Ca2Cu2CrO5 (Cmmm)

The starting structure is that of Sr2Cu3O5 (Cmmm), with the Cu on one of its sites replaced by Cr, and Sr replaced by Ca.

Method
VASP relaxed the atoms and the lattice in PBE+U, with PBE PAW potentials (O, Ca_pv, Cr_pv, Cu), a 520 eV cutoff, Gaussian smearing of 0.05 eV, U = 3.7 eV on Cr d and 5×5×3 k-points along the computed cell's own vectors. r2SCAN was run once at that geometry, with no U, from the same starting spins. Its potential for Cr has the 3p shell in the core. The spins are collinear and spin–orbit coupling is left out, so no moment has an orbital part. An atom's moment is the part within a sphere round it, so the atoms' moments needn't add up to the cell's. In a test, such moments on V to Ni lay typically 0.2 to 0.4 μB from measured ordered moments. In a test, a search of spin orders like the one below ended with antiparallel spins for three in four known antiferromagnets, and with parallel ones for seven in eight ferromagnets.

Computing times, on virtual CPUs of a shared Intel Xeon server
Method | k-points | Work | Runs | Total CPU time
PBE+U (VASP) | 5×5×3 | 1 cell of 20 atoms, relaxed | 10 | 3.6 h
r2SCAN (VASP) | 5×5×3 | 1 cell of 20 atoms, fixed geometry | 1 | 70 min
A total includes any relaxation, mostly from another method's geometry, and further runs for band edges, spin states, other properties or references, whose cells and meshes can differ.

A machine-learned potential finds that the relaxed structure, once disturbed, distorts and gains about 13 meV per atom or more. The PBE+U formation energy is against the pure elements, each relaxed by the same method but with no U on Cr. It includes the fitted corrections of Wang et al. (2021) that the Materials Project uses: −0.687 eV for each O and −1.999 eV for each Cr. In a test on known compounds, such values lay typically 0.05 eV per atom from measured enthalpies, and over 0.18 in one case of ten. It doesn't show whether the crystal is stable against other compounds.

Structure
The crystal is orthorhombic (Cmmm). Its 20-atom cell in JSON:
{"lattice_angstrom": [[3.9737, 0.0, 3.2444], [-3.9737, 0.0, 3.2444], [1.9868, -9.6981, 0.0]], "species": ["O", "O", "O", "O", "O", "O", "O", "O", "O", "O", "Ca", "Ca", "Ca", "Ca", "Cr", "Cr", "Cu", "Cu", "Cu", "Cu"], "fractional": [[0.8503, 0.1497, 0.599], [0.6497, 0.3503, 0.401], [0.9484, 0.0516, 0.2064], [0.5516, 0.4484, 0.7936], [0.75, 0.25, 0.0], [0.3503, 0.6497, 0.599], [0.1497, 0.8503, 0.401], [0.4484, 0.5516, 0.2064], [0.0516, 0.9484, 0.7936], [0.25, 0.75, 0.0], [0.5523, 0.9477, 0.7907], [0.4477, 0.0523, 0.2093], [0.0523, 0.4477, 0.7907], [0.9477, 0.5523, 0.2093], [0.0, 0.0, 0.0], [0.5, 0.5, 0.0], [0.6004, 0.3996, 0.5986], [0.8996, 0.1004, 0.4014], [0.1004, 0.8996, 0.5986], [0.3996, 0.6004, 0.4014]]}

Spin moments in μB, in the same order of atoms:
PBE+U: 0.04 −0.04 0.03 −0.03 0.00 −0.04 0.04 −0.03 0.03 0.00 0.00 0.00 0.00 0.00 3.51 −3.51 −0.30 0.30 0.30 −0.30
r2SCAN: −0.01 0.01 0.00 0.00 0.00 0.01 −0.01 0.00 0.00 0.00 0.00 0.00 0.00 0.00 3.36 −3.36 0.02 −0.02 −0.02 0.02

Results
Net spin moment of the 20-atom cell: PBE+U gives 0.00 μB, r2SCAN gives 0.00 μB
Formation energy: PBE+U gives −2.058 eV/atom
Volume: PBE+U gives 12.50 Å³ per atom

In PBE+U the state given has antiparallel spins that cancel, and a gap at the computed k-points. Its spins started with sizes of 4 μB on Cr. The cell was doubled to hold this order. The crystal was first relaxed from a start with parallel spins, and two other patterns of signs were then tried at that geometry. The lower lay 232 meV per atom of Cr below the first state, so it was relaxed in its turn and is the one given. The first had parallel spins, with a net moment of 8.00 μB for this cell. An order that wasn't tried may lie lower. The relaxation kept the symmetry of the atoms and their starting spins. Any distortions of under 0.02 Å were then averaged out.